Relaxed structures: Cd5STe4

In Cd5STe4, one Te atom in 12 (site 4 of 4) was replaced by P, As or Se. All runs used one cell of 30 atoms, in which the atoms and the lattice relaxed.

Cd5STe4 (Cm), relaxed in PBEsol+D3(BJ) (SIESTA):
{"group": "Cm", "cell": {"a": 14.69, "b": 4.438, "c": 10.847, "beta": 120.11}, "sites": [["Cd", "2a", 0.1053, 0.5, 0.4071], ["Cd", "2a", 0.2144, 0, 0.8264], ["Cd", "2a", 0.2934, 0.5, 0.173], ["Cd", "2a", 0.4064, 0, 0.5954], ["Cd", "2a", 0.4802, 0.5, 0.9971], ["S", "2a", 0.2949, 0.5, 0.9443], ["Te", "2a", 0.0062, 0, 0.7594], ["Te", "2a", 0.095, 0.5, 0.1458], ["Te", "2a", 0.2083, 0, 0.5667], ["Te", "2a", 0.3961, 0, 0.3349]]}

P substituting for Te (site 4 of 4) in Cd5STe4 (Cm), 1 in 12, relaxed in r2SCAN (our DFT code):
30
Lattice="-7.469 -6.7362 0.006 -7.469 6.7362 0.006 5.4396 0 -9.6219" pbc="T T T"
Te -1.427 0.029 -8.254
Te -1.427 4.462 -8.254
Te -1.366 -4.491 -8.214
Cd -6.082 -2.216 -7.927
Cd 1.387 -0.029 -7.933
Cd -5.98 2.245 -7.912
Te -5.416 -4.491 -6.378
Te -5.436 -0.001 -6.301
Te -5.436 4.492 -6.301
Cd -2.67 -4.491 -5.706
Cd -2.672 0.012 -5.731
Cd -2.672 4.479 -5.731
Te -1.961 -2.24 -4.183
Te -9.43 -0.006 -4.177
Te -2.055 2.245 -4.141
Cd -6.722 -4.491 -3.888
Cd -6.624 0.248 -3.712
Cd -6.624 4.243 -3.712
Te -6.069 -2.213 -2.353
Te -13.538 -0.033 -2.347
P -6.048 2.245 -2.311
Cd -3.318 -2.255 -1.686
Cd -10.787 0.009 -1.68
Cd -3.603 2.245 -1.705
S -10.243 -2.256 -0.511
S -2.774 0.011 -0.517
S -10.156 2.245 -0.506
Cd -7.57 2.245 -0.315
Cd -7.733 -2.26 -0.055
Cd -0.264 0.014 -0.061

P substituting for Te (site 4 of 4) in Cd5STe4 (Cm), 1 in 12, relaxed in PBEsol (our DFT code):
30
Lattice="-7.3908 -6.6637 0.0036 -7.3908 6.6637 0.0036 5.3797 0 -9.5241" pbc="T T T"
Te -1.412 0.031 -8.171
Te -1.412 4.411 -8.171
Te -1.35 -4.442 -8.131
Cd -6.018 -2.192 -7.851
Cd 1.373 -0.029 -7.854
Cd -5.918 2.221 -7.835
Te -5.358 -4.442 -6.317
Te -5.383 -0.002 -6.238
Te -5.383 4.444 -6.238
Cd -2.642 -4.442 -5.65
Cd -2.647 0.013 -5.676
Cd -2.647 4.43 -5.676
Te -1.941 -2.213 -4.142
Te -9.332 -0.008 -4.138
Te -2.035 2.221 -4.098
Cd -6.653 -4.442 -3.852
Cd -6.559 0.243 -3.678
Cd -6.559 4.2 -3.678
Te -6.011 -2.188 -2.332
Te -13.401 -0.033 -2.329
P -5.986 2.221 -2.288
Cd -3.287 -2.231 -1.672
Cd -10.678 0.01 -1.669
Cd -3.561 2.221 -1.69
S -10.135 -2.233 -0.513
S -2.744 0.012 -0.516
S -10.05 2.221 -0.506
Cd -7.493 2.221 -0.307
Cd -7.651 -2.234 -0.054
Cd -0.261 0.013 -0.057

P substituting for Te (site 4 of 4) in Cd5STe4 (Cm), 1 in 12, relaxed in PBEsol+D3(BJ) (SIESTA):
30
Lattice="-7.2801 -6.5544 0.0134 -7.2801 6.5544 0.0134 5.3118 0 -9.396" pbc="T T T"
Te -1.415 0.04 -8.06
Te -1.415 4.33 -8.06
Te -1.265 -4.37 -7.984
Cd -5.949 -2.147 -7.778
Cd 1.331 -0.037 -7.791
Cd -5.747 2.185 -7.696
Te -5.253 -4.37 -6.277
Te -5.306 -0.032 -6.131
Te -5.306 4.401 -6.131
Cd -2.585 -4.37 -5.553
Cd -2.602 0.025 -5.579
Cd -2.602 4.345 -5.579
Te -1.891 -2.168 -4.063
Te -9.171 -0.017 -4.05
Te -2.001 2.185 -3.993
Cd -6.53 -4.37 -3.856
Cd -6.429 0.246 -3.601
Cd -6.429 4.124 -3.601
Te -5.928 -2.171 -2.29
Te -13.208 -0.014 -2.277
P -5.875 2.185 -2.232
Cd -3.244 -2.196 -1.639
Cd -10.524 0.011 -1.625
Cd -3.506 2.185 -1.613
S -9.984 -2.196 -0.511
S -2.704 0.011 -0.524
S -9.912 2.185 -0.496
Cd -7.409 2.185 -0.333
Cd -7.549 -2.228 -0.031
Cd -0.269 0.043 -0.044

As substituting for Te (site 4 of 4) in Cd5STe4 (Cm), 1 in 12, relaxed in r2SCAN (our DFT code):
30
Lattice="-7.4897 -6.7503 0.0045 -7.4897 6.7503 0.0045 5.4529 0 -9.6415" pbc="T T T"
Te -1.422 0.025 -8.258
Te -1.422 4.475 -8.258
Te -1.386 -4.5 -8.23
Cd -6.092 -2.231 -7.95
Cd 1.398 -0.019 -7.955
Cd -6.027 2.25 -7.928
Te -5.429 -4.5 -6.393
Te -5.447 -0.003 -6.338
Te -5.447 4.503 -6.338
Cd -2.682 -4.5 -5.718
Cd -2.686 0.013 -5.742
Cd -2.686 4.488 -5.742
Te -1.986 -2.243 -4.195
Te -9.476 -0.008 -4.19
Te -2.048 2.25 -4.163
Cd -6.735 -4.5 -3.899
Cd -6.665 0.191 -3.767
Cd -6.665 4.309 -3.767
Te -6.083 -2.227 -2.354
Te -13.573 -0.024 -2.35
As -6.064 2.25 -2.312
Cd -3.328 -2.257 -1.688
Cd -10.818 0.007 -1.684
Cd -3.538 2.25 -1.697
S -10.252 -2.252 -0.509
S -2.762 0.001 -0.513
S -10.212 2.25 -0.503
Cd -7.641 2.25 -0.252
Cd -0.251 0.005 -0.053
Cd -7.741 -2.256 -0.048

As substituting for Te (site 4 of 4) in Cd5STe4 (Cm), 1 in 12, relaxed in PBEsol (our DFT code):
30
Lattice="-7.4116 -6.6783 0.0034 -7.4116 6.6783 0.0034 5.3946 0 -9.5458" pbc="T T T"
Te -1.405 0.028 -8.175
Te -1.405 4.425 -8.175
Te -1.371 -4.452 -8.147
Cd -6.025 -2.207 -7.875
Cd 1.387 -0.019 -7.878
Cd -5.965 2.226 -7.851
Te -5.371 -4.452 -6.33
Te -5.393 -0.004 -6.275
Te -5.393 4.456 -6.275
Cd -2.654 -4.452 -5.661
Cd -2.66 0.012 -5.688
Cd -2.66 4.44 -5.688
Te -1.966 -2.217 -4.153
Te -9.378 -0.009 -4.15
Te -2.028 2.226 -4.121
Cd -6.667 -4.452 -3.863
Cd -6.598 0.184 -3.735
Cd -6.598 4.268 -3.735
Te -6.024 -2.202 -2.332
Te -13.436 -0.024 -2.329
As -6.003 2.226 -2.289
Cd -3.297 -2.234 -1.674
Cd -10.708 0.008 -1.67
Cd -3.495 2.226 -1.681
S -10.144 -2.228 -0.509
S -2.732 0.002 -0.512
S -10.107 2.226 -0.5
Cd -7.566 2.226 -0.242
Cd -7.659 -2.229 -0.045
Cd -0.247 0.003 -0.049

As substituting for Te (site 4 of 4) in Cd5STe4 (Cm), 1 in 12, relaxed in PBEsol+D3(BJ) (SIESTA):
30
Lattice="-7.3051 -6.5684 0.015 -7.3051 6.5684 0.015 5.3321 0 -9.4139" pbc="T T T"
Te -1.4 0.042 -8.052
Te -1.4 4.337 -8.052
Te -1.297 -4.379 -8.005
Cd -5.952 -2.168 -7.795
Cd 1.354 -0.021 -7.81
Cd -5.813 2.189 -7.716
Te -5.267 -4.379 -6.275
Te -5.318 -0.03 -6.169
Te -5.318 4.409 -6.169
Cd -2.595 -4.379 -5.564
Cd -2.62 0.019 -5.585
Cd -2.62 4.36 -5.585
Te -1.915 -2.175 -4.072
Te -9.22 -0.014 -4.057
Te -1.991 2.189 -4.021
Cd -6.544 -4.379 -3.85
Cd -6.472 0.199 -3.657
Cd -6.472 4.18 -3.657
Te -5.947 -2.176 -2.287
Te -13.252 -0.013 -2.272
As -5.886 2.189 -2.214
Cd -3.259 -2.195 -1.643
Cd -10.564 0.006 -1.628
Cd -3.423 2.189 -1.607
S -9.995 -2.188 -0.504
S -2.69 -0.001 -0.519
S -9.984 2.189 -0.494
Cd -7.499 2.189 -0.264
Cd -7.559 -2.207 -0.02
Cd -0.254 0.018 -0.035

Se substituting for Te (site 4 of 4) in Cd5STe4 (Cm), 1 in 12, relaxed in r2SCAN (our DFT code):
30
Lattice="-7.4931 -6.7901 0.0207 -7.4931 6.7901 0.0207 5.4761 0 -9.6201" pbc="T T T"
Te -1.369 -4.527 -8.205
Te -1.403 0 -8.248
Te -1.403 4.526 -8.248
Cd -6.078 -2.241 -7.879
Cd 1.416 -0.023 -7.899
Cd -6.014 2.263 -7.909
Te -5.43 -4.527 -6.351
Te -5.41 0.015 -6.313
Te -5.41 4.512 -6.313
Cd -2.682 -4.527 -5.704
Cd -2.648 0 -5.716
Cd -2.648 4.527 -5.716
Te -1.977 -2.272 -4.173
Te -9.47 0.008 -4.152
Te -2.043 2.263 -4.155
Cd -6.723 -4.527 -3.847
Cd -6.669 0.114 -3.778
Cd -6.669 4.412 -3.778
Te -6.082 -2.238 -2.319
Te -13.576 -0.026 -2.298
Se -6.072 2.263 -2.307
Cd -3.33 -2.264 -1.68
Cd -10.823 0.001 -1.659
Cd -3.455 2.263 -1.688
S -10.289 -2.279 -0.486
S -2.796 0.016 -0.507
S -10.205 2.263 -0.504
Cd -7.664 2.263 -0.126
Cd -7.772 -2.29 -0.029
Cd -0.279 0.027 -0.05

Se substituting for Te (site 4 of 4) in Cd5STe4 (Cm), 1 in 12, relaxed in PBEsol (our DFT code):
30
Lattice="-7.4161 -6.7204 0.0182 -7.4161 6.7204 0.0182 5.4168 0 -9.5246" pbc="T T T"
Te -1.387 -0.002 -8.167
Te -1.387 4.482 -8.167
Te -1.352 -4.48 -8.125
Cd -6.014 -2.216 -7.803
Cd 1.402 -0.024 -7.821
Cd -5.95 2.24 -7.835
Te -5.374 -4.48 -6.292
Te -5.356 0.015 -6.251
Te -5.356 4.465 -6.251
Cd -2.654 -4.48 -5.651
Cd -2.622 0 -5.662
Cd -2.622 4.48 -5.662
Te -1.96 -2.248 -4.134
Te -9.377 0.007 -4.116
Te -2.021 2.24 -4.117
Cd -6.653 -4.48 -3.812
Cd -6.605 0.112 -3.743
Cd -6.605 4.368 -3.743
Te -6.026 -2.215 -2.296
Te -13.442 -0.025 -2.278
Se -6.013 2.24 -2.284
Cd -3.299 -2.241 -1.666
Cd -3.419 2.24 -1.675
Cd -10.715 0.001 -1.648
S -10.185 -2.255 -0.487
S -2.769 0.015 -0.505
S -10.1 2.24 -0.506
Cd -7.587 2.24 -0.121
Cd -7.695 -2.268 -0.028
Cd -0.279 0.027 -0.046

Se substituting for Te (site 4 of 4) in Cd5STe4 (Cm), 1 in 12, relaxed in PBEsol+D3(BJ) (SIESTA):
30
Lattice="-7.3113 -6.6297 0.0384 -7.3113 6.6297 0.0384 5.3667 0 -9.3741" pbc="T T T"
Te -1.288 -4.42 -7.957
Te -1.359 -0.008 -8.036
Te -1.359 4.428 -8.036
Cd -5.92 -2.169 -7.674
Cd 1.391 -0.041 -7.712
Cd -5.813 2.21 -7.692
Te -5.284 -4.42 -6.207
Te -5.25 0.011 -6.126
Te -5.25 4.409 -6.126
Cd -2.61 -4.42 -5.53
Cd -2.544 0.003 -5.549
Cd -2.544 4.416 -5.549
Te -1.909 -2.217 -4.039
Te -9.22 0.007 -4.001
Te -1.978 2.21 -4.008
Cd -6.529 -4.42 -3.758
Cd -6.477 0.122 -3.655
Cd -6.477 4.298 -3.655
Te -5.941 -2.191 -2.235
Te -13.252 -0.019 -2.196
Se -5.919 2.21 -2.205
Cd -3.252 -2.209 -1.616
Cd -10.563 -0.001 -1.577
Cd -3.374 2.21 -1.603
S -10.054 -2.224 -0.467
S -2.743 0.014 -0.505
S -9.971 2.21 -0.492
Cd -7.51 2.21 -0.109
Cd -7.613 -2.264 -0.007
Cd -0.302 0.054 -0.045
